Relaxed structures: Ba2VNbO6

In Ba2VNbO6, every Nb atom was replaced by Sb or Ta. Each began in the structure of Ba2VNbO6, and the atoms and the lattice relaxed within its symmetry.

Ba2VSbO6 (P4/mmm), spin-polarized, relaxed in PBEsol (VASP):
{"group": "P4/mmm", "cell": {"a": 4.045, "c": 8.18}, "sites": [["Ba", "2g", 0, 0, 0.2336], ["O", "2e", 0, 0.5, 0.5], ["O", "2f", 0, 0.5, 0], ["O", "2h", 0.5, 0.5, 0.2454], ["Sb", "1d", 0.5, 0.5, 0.5], ["V", "1c", 0.5, 0.5, 0]]}
